Relaxed structures: In3Al2NP4

One point defect at a time was put into In3Al2NP4: In vacancy (site 1 of 3); Al interstitial. The perfect cell has 30 atoms. Its lattice was held, and the atoms relaxed.

In3Al2NP4 (Cm), relaxed in LDA (SIESTA):
{"group": "Cm", "cell": {"a": 6.75, "b": 3.898, "c": 16.04, "beta": 98.07}, "sites": [["Al", "2a", 0.007, 0, 0.02], ["Al", "2a", 0.201, 0, 0.6018], ["In", "2a", 0.1037, 0.5, 0.8129], ["In", "2a", 0.2982, 0.5, 0.3958], ["In", "2a", 0.3917, 0, 0.1741], ["N", "2a", 0.0463, 0, 0.1379], ["P", "2a", 0.1574, 0.5, 0.9711], ["P", "2a", 0.249, 0, 0.749], ["P", "2a", 0.352, 0.5, 0.5547], ["P", "2a", 0.4437, 0, 0.3327]]}

A neutral Al interstitial in In3Al2NP4 (Cm), 30-atom cell, relaxed in r2SCAN (VASP):
31
Lattice="-5.8879 -3.3992 0.0004 0.0001 -6.7987 -0.0004 -1.9643 1.1341 16.0015" pbc="T T T"
P -1.981 -1.16 0.378
P -4.044 -4.602 0.574
P -0.09 -4.593 0.586
In -1.916 -1.068 2.929
In -5.862 -7.898 3.101
In -3.925 -4.492 3.088
P -3.846 -2.199 4.025
P -5.902 -5.61 4.051
P -1.944 -5.631 4.051
Al -5.849 -5.542 6.375
Al -1.887 -5.526 6.382
Al -3.828 -2.14 6.36
P -3.855 -6.653 7.059
P -5.797 -3.271 7.089
P -1.895 -3.258 7.205
In -3.684 -6.659 9.572
In -5.658 -3.29 9.621
In -1.761 -3.267 9.783
P -5.613 -7.819 10.691
P -1.692 -0.914 10.912
P -3.685 -4.445 10.958
Al -2.632 -6.111 12.5
In -5.621 -3.908 13.019
In -4.78 -7.407 13.151
In -2.175 -3.236 13.459
N -7.505 -8.752 13.8
N -6.175 -5.804 13.935
N -4.142 -2.6 13.964
Al -1.938 -5.655 15.607
Al -6.004 -5.729 15.785
Al -4.063 -2.383 15.81

A neutral Al interstitial in In3Al2NP4 (Cm), 30-atom cell, relaxed in PBEsol (VASP):
31
Lattice="-5.8711 -3.3893 0.0006 0.0004 -6.7791 -0.0006 -1.9597 1.1314 15.9548" pbc="T T T"
P -1.94 -1.1 0.35
P -5.928 -7.915 0.594
P -4.008 -4.521 0.563
In -1.89 -1.079 2.894
In -5.832 -7.89 3.096
In -3.901 -4.483 3.07
P -5.869 -5.605 4.036
P -1.933 -5.641 4.026
P -3.813 -2.2 4.011
Al -3.813 -2.175 6.348
Al -5.811 -5.572 6.363
Al -1.877 -5.57 6.359
P -3.831 -6.688 7.095
P -5.778 -3.308 7.088
P -1.88 -3.309 7.15
In -3.754 -6.754 9.613
In -5.748 -3.371 9.625
In -1.828 -3.343 9.703
P -5.698 -7.881 10.733
P -3.758 -4.481 10.922
P -1.774 -1.055 10.979
Al -2.602 -6.04 12.465
In -5.59 -3.801 13.005
In -4.782 -7.328 13.144
In -2.133 -3.094 13.249
N -7.429 -8.628 13.725
N -6.132 -5.699 13.892
N -4.087 -2.53 13.907
Al -7.774 -8.942 15.537
Al -5.967 -5.648 15.745
Al -4.002 -2.327 15.757

A neutral Al interstitial in In3Al2NP4 (Cm), 30-atom cell, relaxed in LDA (SIESTA):
31
Lattice="-5.8461 -3.3755 0.0002 -0.0003 -6.7506 -0.0002 -1.9492 1.1254 15.881" pbc="T T T"
P -1.925 -1.098 0.339
P -5.895 -7.893 0.587
P -3.976 -4.508 0.565
In -1.88 -1.078 2.876
In -5.807 -7.863 3.079
In -3.881 -4.468 3.062
P -5.844 -5.586 4.018
P -1.921 -5.624 4.012
P -3.794 -2.192 3.994
Al -5.785 -5.542 6.335
Al -1.865 -5.543 6.333
Al -3.794 -2.16 6.32
P -3.813 -6.654 7.06
P -5.75 -3.288 7.053
P -1.871 -3.291 7.111
In -3.738 -6.709 9.567
In -5.723 -3.359 9.584
In -1.83 -3.324 9.654
P -5.674 -7.838 10.679
P -3.747 -4.452 10.893
P -1.774 -1.049 10.932
Al -2.61 -6.024 12.422
In -5.6 -3.763 12.964
In -4.774 -7.298 13.081
In -2.129 -3.085 13.134
N -7.353 -8.634 13.653
N -6.123 -5.671 13.831
N -4.068 -2.524 13.843
Al -7.724 -8.919 15.47
Al -5.939 -5.629 15.678
Al -3.971 -2.322 15.688
